Relaxed structures: Hf2ZrTi2N5

Films of Hf2ZrTi2N5 with (110) faces were cut to different thicknesses. Each has the bulk's composition, and bare surfaces. Indices refer to the conventional cell of the ordered crystal (I4/mmm). The in-plane lattice was held at the bulk's, and all atoms relaxed.

The (110) surface of Hf2ZrTi2N5 (I4/mmm), 4.4 Å film, relaxed in PBEsol (Quantum ESPRESSO):
20
Lattice="4.4162 0 0 -2.2081 11.0327 0 0 0 15.2071" pbc="T T F"
N 0 0 6.492
Zr 2.208 0 6.525
N 2.208 2.217 6.455
N 0 4.376 6.52
Hf 2.208 4.351 6.536
Hf 0 6.681 6.536
N 2.208 6.657 6.52
N 0 8.816 6.455
Ti 0 2.154 6.667
Ti 2.208 8.878 6.667
Ti 2.208 2.154 8.54
Ti 0 8.878 8.54
Zr 0 0 8.682
N 2.208 0 8.715
Hf 0 4.351 8.671
N 2.208 4.376 8.687
N 0 6.657 8.687
Hf 2.208 6.681 8.671
N 0 2.217 8.752
N 2.208 8.816 8.752

The (110) surface of Hf2ZrTi2N5 (I4/mmm), 6.6 Å film, relaxed in PBEsol (Quantum ESPRESSO):
30
Lattice="4.4162 0 0 -2.2081 11.0327 0 0 0 17.4142" pbc="T T F"
N 0 0 6.404
N 0 4.374 6.405
N 2.208 6.659 6.405
N 2.208 2.218 6.478
N 0 8.815 6.478
Zr 2.208 0 6.577
Hf 2.208 4.357 6.591
Hf 0 6.676 6.591
Ti 0 2.196 6.719
Ti 2.208 8.836 6.719
Zr 0 0 8.707
N 2.208 0 8.707
N 0 2.203 8.707
Ti 2.208 2.193 8.707
Hf 0 4.37 8.707
N 2.208 4.386 8.707
N 0 6.646 8.707
Hf 2.208 6.662 8.707
Ti 0 8.84 8.707
N 2.208 8.83 8.707
Ti 0 2.196 10.695
Ti 2.208 8.836 10.695
Zr 2.208 0 10.837
Hf 2.208 4.357 10.823
Hf 0 6.676 10.823
N 2.208 2.218 10.936
N 0 8.815 10.936
N 0 0 11.01
N 0 4.374 11.009
N 2.208 6.659 11.009

The (110) surface of Hf2ZrTi2N5 (I4/mmm), 8.8 Å film, relaxed in PBEsol (Quantum ESPRESSO):
40
Lattice="4.4162 0 0 -2.2081 11.0327 0 0 0 19.6212" pbc="T T F"
N 0 0 6.421
N 0 4.382 6.444
N 2.208 6.651 6.444
N 2.208 2.21 6.548
N 0 8.823 6.548
Zr 2.208 0 6.558
Hf 2.208 4.348 6.573
Hf 0 6.684 6.573
Ti 0 2.163 6.725
Ti 2.208 8.87 6.725
N 2.208 0 8.646
N 2.208 4.385 8.644
N 0 6.648 8.644
Zr 0 0 8.725
N 0 2.203 8.72
Hf 0 4.359 8.74
Hf 2.208 6.674 8.74
N 2.208 8.83 8.72
Ti 2.208 2.207 8.795
Ti 0 8.826 8.795
Ti 0 2.207 10.827
Ti 2.208 8.826 10.827
Zr 2.208 0 10.896
N 2.208 2.203 10.901
Hf 2.208 4.359 10.882
Hf 0 6.674 10.882
N 0 8.83 10.901
N 0 0 10.976
N 0 4.385 10.977
N 2.208 6.648 10.977
Ti 2.208 2.163 12.897
Ti 0 8.87 12.897
Hf 0 4.348 13.048
Hf 2.208 6.684 13.048
Zr 0 0 13.064
N 0 2.21 13.074
N 2.208 8.823 13.074
N 2.208 0 13.2
N 2.208 4.382 13.177
N 0 6.651 13.177
